InAlSe3 (R-3c)

InAlSe3 was modelled from LaAlO3 (R-3c) by replacing La by Y, then replacing Y by In, then replacing O by Se.

How was it computed?
The geometry is from PBEsol (Quantum ESPRESSO, 50 Ry cutoff) under symmetry constraints. Single-point runs followed with mBJ (VASP). Values from the machine-learned potential MACE-MPA-0 follow a separate relaxation.

Computing times, on virtual CPUs of a shared server
Method | k-points | One run
PBEsol (Quantum ESPRESSO) | 5×5×5 | 2.5 min on 2 CPUs
mBJ (VASP) | 5×5×5 | not given
MACE-MPA-0 | n/a | under 1 s on 1 CPU
One run is the wall time to compute the 10-atom cell from scratch, at fixed geometry with those k-points, plus any analysis of its bands, orbitals and charges, which differs between methods.

A machine-learned potential finds that this structure, once disturbed, distorts and gains at least 64 meV per atom.

Where are the atoms?
The crystal is trigonal (R-3c). Its primitive cell in extended XYZ format, in Å:
10
Lattice="5.7679 1.9373 3.3555 5.7679 -3.8745 0 5.7679 1.9373 -3.3555" pbc="T T T"
Se 10.094 1.937 0.795
Se 10.094 -0.28 -2.075
Se 10.094 -1.657 1.28
Se 7.21 -1.937 -0.795
Se 7.21 1.657 -1.28
Se 7.21 0.28 2.075
Al 0 0 0
Al 8.652 0 0
In 4.326 0 0
In 12.978 0 0

Al has 6 Se at 2.54 Å; In has 3 Se at 2.56 Å.

What is known of its stability?
At 0 K, MACE-MPA-0 finds it unstable, with imaginary vibration at the zone centre (down to 75i cm⁻¹).

What does the calculation predict?
Band gap (eV): PBEsol gives 0.00, mBJ gives 0.71
Formation energy (eV/atom): PBEsol gives −0.525, MACE-MPA-0 gives −0.528
Volume per atom (Å³): PBEsol gives 22.50, MACE-MPA-0 gives 23.48
Bulk modulus (GPa): MACE-MPA-0 gives 52
Harmonic-mean electron mass (m_e): mBJ gives 0.086
Harmonic-mean hole mass (m_e): mBJ gives 0.18

It has no band gap in PBEsol.